Relaxed structures: SrBiAs

In SrBiAs, one Sr atom in 10 was replaced by K, Ba or Eu. All runs used one cell of 30 atoms, in which the atoms and the lattice relaxed.

SrBiAs (C2/c), relaxed in PBEsol:
{"group": "C2/c", "cell": {"a": 4.506, "b": 18.047, "c": 4.325, "beta": 90.14}, "sites": [["As", "4e", 0, 0.4615, 0.25], ["Bi", "4e", 0, 0.2597, 0.75], ["Sr", "4e", 0, 0.094, 0.25]]}

SrBiAs (C2/c), relaxed in r2SCAN:
{"group": "C2/c", "cell": {"a": 4.514, "b": 18.558, "c": 4.397, "beta": 90.25}, "sites": [["As", "4e", 0, 0.4641, 0.75], ["Bi", "4e", 0, 0.258, 0.25], ["Sr", "4e", 0, 0.0947, 0.75]]}

SrBiAs (C2/c), relaxed in HSE06:
{"group": "C2/c", "cell": {"a": 4.546, "b": 18.503, "c": 4.326, "beta": 90.2}, "sites": [["As", "4e", 0, 0.4626, 0.75], ["Bi", "4e", 0, 0.2599, 0.25], ["Sr", "4e", 0, 0.0941, 0.75]]}

K substituting for Sr in SrBiAs (C2/c), 1 in 10, relaxed in PBEsol:
30
Lattice="-4.5153 0 -8.5572 9.0588 0 -4.2941 -2.2577 -9.1288 -4.2786" pbc="T T T"
Sr 2.285 -7.419 -16.025
As -0.01 -8.481 -13.974
Bi 2.273 -4.255 -13.928
Sr -2.238 -7.413 -11.772
K 2.279 -7.393 -11.778
Bi 0.036 -4.749 -11.769
Bi 4.522 -4.749 -11.787
As 2.279 -0.824 -11.778
As -4.486 -8.468 -9.625
As -0.015 -8.468 -9.637
As 4.567 -8.481 -9.582
Bi -2.251 -4.38 -9.631
Bi 2.285 -4.255 -9.628
Sr -0.031 -1.713 -9.645
Sr 4.564 -1.668 -9.601
Sr -2.263 -7.413 -7.49
Sr 2.273 -7.419 -7.531
Bi 0.025 -4.769 -7.498
Bi 4.536 -4.752 -7.499
As -2.24 -0.699 -7.499
As 2.212 -0.737 -7.526
As 6.861 -0.737 -7.472
As 0.007 -8.403 -5.352
Bi -2.265 -4.353 -5.369
Sr 0.007 -1.728 -5.352
Sr 4.509 -1.668 -5.398
Bi 2.279 -4.353 -5.335
Bi -0.011 -4.769 -3.207
As 2.254 -0.699 -3.206
Sr 0.045 -1.713 -1.059

K substituting for Sr in SrBiAs (C2/c), 1 in 10, relaxed in r2SCAN:
30
Lattice="-4.507 0 -8.6972 9.0681 0 -4.378 -2.2535 -9.3933 -4.3486" pbc="T T T"
Sr 2.308 -7.625 -16.292
As 0.008 -8.757 -14.219
Bi 2.292 -4.437 -14.167
Sr -2.217 -7.621 -11.968
K 2.294 -7.586 -11.981
Bi 0.042 -4.852 -11.972
Bi 4.546 -4.852 -11.989
As 2.294 -0.777 -11.981
As -4.475 -8.771 -9.802
As -0.005 -8.771 -9.781
Bi -2.24 -4.527 -9.792
Bi 2.296 -4.437 -9.795
Sr -0.003 -1.779 -9.806
Sr 4.57 -1.731 -9.766
As 4.58 -8.757 -9.743
Sr 2.281 -7.625 -7.669
As 2.222 -0.687 -7.656
Sr -2.263 -7.621 -7.615
Bi 0.027 -4.885 -7.624
Bi 4.548 -4.87 -7.632
As -2.233 -0.681 -7.646
As 6.873 -0.687 -7.609
Bi -2.258 -4.505 -5.451
Sr 4.526 -1.731 -5.499
As 0.014 -8.688 -5.443
Bi 2.285 -4.505 -5.436
Sr 0.014 -1.787 -5.443
Bi 0 -4.885 -3.263
As 2.26 -0.681 -3.24
Sr 0.031 -1.779 -1.081

K substituting for Sr in SrBiAs (C2/c), 1 in 10, relaxed in HSE06:
30
Lattice="-4.5252 0 -8.5887 9.0958 0 -4.3189 -2.2626 -9.3931 -4.2943" pbc="T T T"
Sr 2.31 -7.631 -16.085
As 0.002 -8.756 -14.046
Bi 2.292 -4.393 -13.987
Sr -2.233 -7.626 -11.817
K 2.297 -7.592 -11.828
Bi 0.044 -4.878 -11.817
Bi 4.55 -4.878 -11.839
As 2.297 -0.821 -11.828
As -4.497 -8.753 -9.666
As -0.006 -8.753 -9.671
Bi -2.251 -4.506 -9.668
Bi 2.301 -4.393 -9.669
Sr -0.018 -1.772 -9.683
As 4.591 -8.756 -9.61
Sr 4.587 -1.721 -9.643
Sr 2.283 -7.631 -7.571
As 2.226 -0.714 -7.565
Sr -2.27 -7.626 -7.52
Bi 0.03 -4.904 -7.528
Bi 4.559 -4.887 -7.534
As -2.242 -0.691 -7.542
As 6.892 -0.714 -7.502
As 0.011 -8.676 -5.374
Bi -2.267 -4.478 -5.388
Bi 2.29 -4.478 -5.36
Sr 0.011 -1.777 -5.374
Sr 4.532 -1.721 -5.425
Bi -0.008 -4.904 -3.221
As 2.265 -0.691 -3.206
Sr 0.041 -1.772 -1.065

Ba substituting for Sr in SrBiAs (C2/c), 1 in 10, relaxed in PBEsol:
30
Lattice="-4.5083 0 -8.6468 9.0432 0 -4.3378 -2.2541 -9.0949 -4.3234" pbc="T T T"
Sr 2.276 -7.392 -16.226
As -0.011 -8.443 -14.083
Bi 2.283 -4.332 -14.073
Sr -2.23 -7.381 -11.892
Ba 2.274 -7.355 -11.9
Bi -0.001 -4.645 -11.908
Bi 4.55 -4.645 -11.892
As 2.274 -0.738 -11.9
As -4.479 -8.44 -9.744
As -0.016 -8.44 -9.718
As 4.56 -8.443 -9.717
Bi -2.247 -4.368 -9.731
Bi 2.265 -4.332 -9.727
Sr -0.01 -1.711 -9.734
Sr 4.539 -1.706 -9.737
Sr -2.265 -7.381 -7.57
Sr 2.272 -7.392 -7.574
Bi 0 -4.745 -7.575
Bi 4.528 -4.724 -7.577
As -2.245 -0.69 -7.596
As 2.23 -0.721 -7.575
As 6.827 -0.721 -7.578
As 0.007 -8.365 -5.408
Bi -2.243 -4.367 -5.392
Bi 2.256 -4.367 -5.424
Sr 0.007 -1.727 -5.408
Sr 4.517 -1.706 -5.416
Bi 0.013 -4.745 -3.241
As 2.258 -0.69 -3.22
Sr 0.023 -1.711 -1.082

Ba substituting for Sr in SrBiAs (C2/c), 1 in 10, relaxed in r2SCAN (doubtful: the cells may differ in a second way, such as a distortion that only some of them made, so their differences needn't come from the stated change):
30
Lattice="-4.5121 0 -8.8429 9.0466 0 -4.4339 -2.2561 -9.3831 -4.4215" pbc="T T T"
Sr 2.309 -7.577 -16.577
As -0.025 -8.685 -14.572
Bi 2.277 -4.552 -14.384
Ba 2.273 -7.605 -12.168
Bi -0.006 -4.758 -12.178
Bi 4.551 -4.758 -12.159
As 2.273 -0.827 -12.168
Sr -2.24 -7.61 -12.126
As -4.503 -8.906 -10.173
Bi -2.25 -4.61 -9.951
Bi 2.269 -4.552 -9.953
Sr 0.016 -1.819 -9.952
Sr 4.537 -1.777 -9.929
As 4.571 -8.685 -9.765
As 0.003 -8.906 -9.73
As 2.209 -0.551 -7.984
As -2.264 -0.712 -7.946
Sr -2.261 -7.61 -7.777
Sr 2.237 -7.577 -7.759
Bi 0 -4.799 -7.742
Bi 4.529 -4.788 -7.747
As 6.849 -0.551 -7.509
Sr 4.52 -1.777 -5.565
As 0.006 -8.547 -5.53
Bi -2.249 -4.555 -5.521
Bi 2.26 -4.555 -5.539
Sr 0.006 -1.769 -5.53
Bi 0.011 -4.799 -3.318
As 2.276 -0.712 -3.114
Sr -0.005 -1.819 -1.108

Ba substituting for Sr in SrBiAs (C2/c), 1 in 10, relaxed in HSE06:
30
Lattice="-4.5445 0 -8.6569 9.1239 0 -4.3471 -2.2723 -9.3229 -4.3284" pbc="T T T"
Sr 2.302 -7.572 -16.252
As -0.006 -8.67 -14.119
Bi 2.305 -4.446 -14.089
Sr -2.246 -7.565 -11.905
Ba 2.298 -7.538 -11.917
Bi 0 -4.771 -11.923
Bi 4.597 -4.771 -11.911
As 2.298 -0.746 -11.917
As -4.517 -8.68 -9.773
Sr 4.581 -1.751 -9.752
As -0.01 -8.68 -9.714
As 4.603 -8.67 -9.716
Bi -2.264 -4.475 -9.744
Bi 2.292 -4.446 -9.746
Sr 0.001 -1.762 -9.746
Sr -2.282 -7.565 -7.582
Sr 2.294 -7.572 -7.582
Bi 0.005 -4.864 -7.588
Bi 4.571 -4.84 -7.589
As -2.265 -0.696 -7.624
As 2.254 -0.699 -7.593
As 6.887 -0.699 -7.585
As 0.009 -8.589 -5.415
Bi -2.258 -4.469 -5.4
Bi 2.275 -4.469 -5.431
Sr 0.009 -1.766 -5.415
Sr 4.561 -1.751 -5.425
Bi 0.013 -4.864 -3.242
As 2.282 -0.696 -3.206
Sr 0.016 -1.762 -1.084

Eu substituting for Sr in SrBiAs (C2/c), 1 in 10, spin-polarized, relaxed in PBEsol:
30
Lattice="-4.4848 0 -8.6581 8.9959 0 -4.3432 -2.2424 -8.9521 -4.329" pbc="T T T"
Sr 2.272 -7.262 -16.268
Bi 2.261 -4.372 -14.063
As 0.04 -8.211 -14.024
Sr -2.258 -7.273 -11.912
Eu 2.262 -7.313 -11.915
Bi 0.023 -4.712 -11.905
Bi 4.501 -4.712 -11.926
As 2.262 -0.612 -11.915
As 0.037 -8.204 -9.785
As 4.484 -8.211 -9.807
Bi 2.263 -4.372 -9.768
Sr 0.029 -1.686 -9.752
Sr 4.491 -1.696 -9.771
As -4.508 -8.204 -9.703
Bi -2.236 -4.313 -9.744
Sr -2.214 -7.273 -7.575
Sr 2.252 -7.262 -7.563
Bi 0.017 -4.623 -7.575
Bi 4.505 -4.646 -7.586
As 2.299 -0.673 -7.572
As 6.71 -0.673 -7.601
As -2.249 -0.683 -7.528
As 0.007 -8.309 -5.415
Bi -2.248 -4.311 -5.42
Bi 2.261 -4.311 -5.41
Sr 0.007 -1.676 -5.415
Sr 4.518 -1.696 -5.402
Bi -0.004 -4.623 -3.254
As 2.262 -0.683 -3.302
Sr -0.016 -1.686 -1.078

Eu substituting for Sr in SrBiAs (C2/c), 1 in 10, spin-polarized, relaxed in r2SCAN:
30
Lattice="-4.4798 0 -8.8226 9.0059 0 -4.4361 -2.2399 -9.2408 -4.4113" pbc="T T T"
Sr 2.292 -7.49 -16.601
Bi 2.274 -4.546 -14.346
As 0.059 -8.593 -14.18
Sr -2.254 -7.482 -12.166
Bi 4.515 -4.783 -12.162
Eu 2.275 -7.522 -12.15
Bi 0.034 -4.783 -12.137
As 2.275 -0.499 -12.15
As 4.49 -8.593 -10.12
As 0.034 -8.45 -10.035
Bi 2.275 -4.546 -9.953
Sr 4.496 -1.769 -9.985
Sr 0.035 -1.746 -9.963
Bi -2.228 -4.484 -9.932
As -4.49 -8.45 -9.829
As 6.72 -0.724 -7.826
Sr -2.202 -7.482 -7.697
Sr 2.258 -7.49 -7.698
Bi 4.515 -4.756 -7.738
Bi 0.021 -4.726 -7.727
As 2.31 -0.724 -7.651
As -2.233 -0.607 -7.545
As 0.012 -8.729 -5.52
Bi -2.244 -4.513 -5.518
Bi 2.267 -4.513 -5.523
Sr 0.012 -1.767 -5.52
Sr 4.533 -1.769 -5.492
As 2.256 -0.607 -3.496
Bi 0.003 -4.726 -3.314
Sr -0.011 -1.746 -1.078

Eu substituting for Sr in SrBiAs (C2/c), 1 in 10, spin-polarized, relaxed in HSE06:
30
Lattice="-4.5252 0 -8.6467 9.086 0 -4.3423 -2.2626 -9.2336 -4.3234" pbc="T T T"
Sr 2.297 -7.493 -16.234
Bi 2.293 -4.455 -14.06
As 0.031 -8.531 -14.031
Sr -2.259 -7.495 -11.899
Eu 2.289 -7.511 -11.903
Bi 0.025 -4.825 -11.897
Bi 4.554 -4.825 -11.91
As 2.289 -0.652 -11.903
As 0.023 -8.516 -9.759
As 4.548 -8.531 -9.775
As -4.531 -8.516 -9.705
Bi 2.285 -4.455 -9.747
Bi -2.254 -4.433 -9.732
Sr 0.019 -1.737 -9.739
Sr 4.549 -1.744 -9.749
Sr -2.248 -7.495 -7.566
Sr 2.282 -7.493 -7.573
Bi 0.014 -4.793 -7.57
Bi 4.552 -4.801 -7.58
As 2.295 -0.691 -7.565
As 6.809 -0.691 -7.595
As -2.259 -0.68 -7.535
As 0.009 -8.57 -5.409
Bi -2.264 -4.438 -5.407
Bi 2.282 -4.438 -5.411
Sr 0.009 -1.74 -5.409
Sr 4.555 -1.744 -5.411
As 2.277 -0.68 -3.282
Bi 0.003 -4.793 -3.248
Sr -0.002 -1.737 -1.078
